Relaxed structures: ScSb3Se4Te2

In ScSb3Se4Te2, a fraction x of the Te atoms was replaced by S. Every composition used one cell of 10 atoms with 2 of these sites, and the atoms and the lattice relaxed.

ScSb3Se4Te2 (Pm), relaxed in rev-vdW-DF2 (VASP):
{"group": "Pm", "cell": {"a": 7.119, "b": 4.071, "c": 10.005, "beta": 104.0}, "sites": [["Sb", "1a", 0.4035, 0, 0.2071], ["Sb", "1b", 0.1019, 0.5, 0.8167], ["Sb", "1b", 0.8945, 0.5, 0.1948], ["Sc", "1a", 0.6157, 0, 0.8325], ["Se", "1a", 0.2402, 0, 0.6743], ["Se", "1a", 0.9843, 0, 0.0011], ["Se", "1b", 0.5135, 0.5, 0.9956], ["Se", "1b", 0.7159, 0.5, 0.6824], ["Te", "1a", 0.7958, 0, 0.3845], ["Te", "1b", 0.2928, 0.5, 0.3856]]}

ScSb3Se4Te2 (Pm), relaxed in r2SCAN+D3(BJ) (VASP):
{"group": "Pm", "cell": {"a": 7.096, "b": 4.049, "c": 10.096, "beta": 103.83}, "sites": [["Sb", "1a", 0.4036, 0, 0.2088], ["Sb", "1b", 0.1011, 0.5, 0.8186], ["Sb", "1b", 0.8908, 0.5, 0.1879], ["Sc", "1a", 0.6172, 0, 0.8353], ["Se", "1a", 0.2386, 0, 0.6811], ["Se", "1a", 0.9838, 0, 0.0021], ["Se", "1b", 0.5169, 0.5, 0.997], ["Se", "1b", 0.7225, 0.5, 0.6872], ["Te", "1a", 0.794, 0, 0.3764], ["Te", "1b", 0.2897, 0.5, 0.3802]]}

ScSb3Se4TeS (Pm), relaxed in rev-vdW-DF2 (VASP):
{"group": "Pm", "cell": {"a": 7.027, "b": 4.008, "c": 9.953, "beta": 103.77}, "sites": [["S", "1a", 0.7767, 0, 0.3507], ["Sb", "1a", 0.4136, 0, 0.2167], ["Sb", "1b", 0.1016, 0.5, 0.817], ["Sb", "1b", 0.8876, 0.5, 0.2003], ["Sc", "1a", 0.6197, 0, 0.8328], ["Se", "1a", 0.2382, 0, 0.6725], ["Se", "1a", 0.9854, 0, 0.0112], ["Se", "1b", 0.5169, 0.5, 0.998], ["Se", "1b", 0.7197, 0.5, 0.6786], ["Te", "1b", 0.2988, 0.5, 0.3967]]}

ScSb3Se4TeS (Pm), relaxed in r2SCAN+D3(BJ) (VASP):
{"group": "Pm", "cell": {"a": 7.016, "b": 3.984, "c": 10.053, "beta": 103.49}, "sites": [["S", "1a", 0.772, 0, 0.3421], ["Sb", "1a", 0.4134, 0, 0.2201], ["Sb", "1b", 0.1016, 0.5, 0.8186], ["Sb", "1b", 0.8818, 0.5, 0.1919], ["Sc", "1a", 0.6222, 0, 0.8362], ["Se", "1a", 0.2386, 0, 0.6795], ["Se", "1a", 0.9842, 0, 0.0114], ["Se", "1b", 0.5203, 0.5, 0.999], ["Se", "1b", 0.7278, 0.5, 0.6834], ["Te", "1b", 0.2963, 0.5, 0.3924]]}

ScSb3Se4S2 (Pm), relaxed in rev-vdW-DF2 (VASP):
{"group": "Pm", "cell": {"a": 6.949, "b": 3.933, "c": 9.7, "beta": 104.31}, "sites": [["S", "1a", 0.7809, 0, 0.3682], ["S", "1b", 0.2969, 0.5, 0.3709], ["Sb", "1a", 0.4097, 0, 0.2285], ["Sb", "1b", 0.0994, 0.5, 0.8075], ["Sb", "1b", 0.8953, 0.5, 0.212], ["Sc", "1a", 0.6182, 0, 0.8333], ["Se", "1a", 0.2379, 0, 0.6596], ["Se", "1a", 0.9886, 0, 0.015], ["Se", "1b", 0.5196, 0.5, 0.008], ["Se", "1b", 0.7117, 0.5, 0.6716]]}

ScSb3Se4S2 (Pm), relaxed in r2SCAN+D3(BJ) (VASP):
{"group": "Pm", "cell": {"a": 6.964, "b": 3.904, "c": 9.777, "beta": 104.25}, "sites": [["S", "1a", 0.774, 0, 0.3596], ["S", "1b", 0.3014, 0.5, 0.369], ["Sb", "1a", 0.409, 0, 0.2323], ["Sb", "1b", 0.0991, 0.5, 0.8095], ["Sb", "1b", 0.8863, 0.5, 0.2037], ["Sc", "1a", 0.6214, 0, 0.8357], ["Se", "1a", 0.2367, 0, 0.666], ["Se", "1a", 0.9865, 0, 0.0154], ["Se", "1b", 0.5236, 0.5, 0.0083], ["Se", "1b", 0.7203, 0.5, 0.6753]]}
